Relaxed structures: PtNiAl3

A uniaxial stress strained PtNiAl3 along [1-100]. Positive strain is tensile. The atoms and the rest of the lattice relaxed, so that the only stress is the imposed one.

PtNiAl3 (P3m1), -1.6% uniaxial strain along [1-100], relaxed in PBE (VASP):
{"group": "Cm", "cell": {"a": 7.066, "b": 4.17, "c": 5.101, "beta": 90.11}, "sites": [["Al", "2a", 0.1692, 0.5, 0.6363], ["Al", "2a", 0.3321, 0, 0.3476], ["Al", "2a", 0.499, 0.5, 0.0203], ["Ni", "2a", 0.1661, 0.5, 0.1538], ["Pt", "2a", 0.3335, 0, 0.8421]]}

PtNiAl3 (P3m1), -0.8% uniaxial strain along [1-100], relaxed in PBE (VASP):
{"group": "Cm", "cell": {"a": 7.123, "b": 4.158, "c": 5.093, "beta": 90.05}, "sites": [["Al", "2a", 0.1679, 0.5, 0.6367], ["Al", "2a", 0.3327, 0, 0.3477], ["Al", "2a", 0.4995, 0.5, 0.0196], ["Ni", "2a", 0.1664, 0.5, 0.1535], ["Pt", "2a", 0.3334, 0, 0.8425]]}

PtNiAl3 (P3m1), +0.8% uniaxial strain along [1-100], relaxed in PBE (VASP):
{"group": "Cm", "cell": {"a": 7.238, "b": 4.133, "c": 5.08, "beta": 90.04}, "sites": [["Al", "2a", 0.1661, 0.5, 0.348], ["Al", "2a", 0.3346, 0, 0.6373], ["Al", "2a", 0.4995, 0.5, 0.0184], ["Ni", "2a", 0.3331, 0, 0.1531], ["Pt", "2a", 0.1667, 0.5, 0.8432]]}

PtNiAl3 (P3m1), +1.6% uniaxial strain along [1-100], relaxed in PBE (VASP):
{"group": "Cm", "cell": {"a": 7.296, "b": 4.12, "c": 5.074, "beta": 90.08}, "sites": [["Al", "2a", 0.1656, 0.5, 0.3482], ["Al", "2a", 0.3357, 0, 0.6375], ["Al", "2a", 0.499, 0.5, 0.0179], ["Ni", "2a", 0.3329, 0, 0.1529], ["Pt", "2a", 0.1668, 0.5, 0.8435]]}

PtNiAl3 (P3m1), +1.6% uniaxial strain along [1-100], other dimensions held, relaxed in PBE (VASP):
{"group": "Cm", "cell": {"a": 7.295, "b": 4.146, "c": 5.086, "beta": 90.0}, "sites": [["Al", "2a", 0.1659, 0.5, 0.3482], ["Al", "2a", 0.3351, 0, 0.638], ["Al", "2a", 0.4992, 0.5, 0.017], ["Ni", "2a", 0.333, 0, 0.153], ["Pt", "2a", 0.1668, 0.5, 0.8438]]}
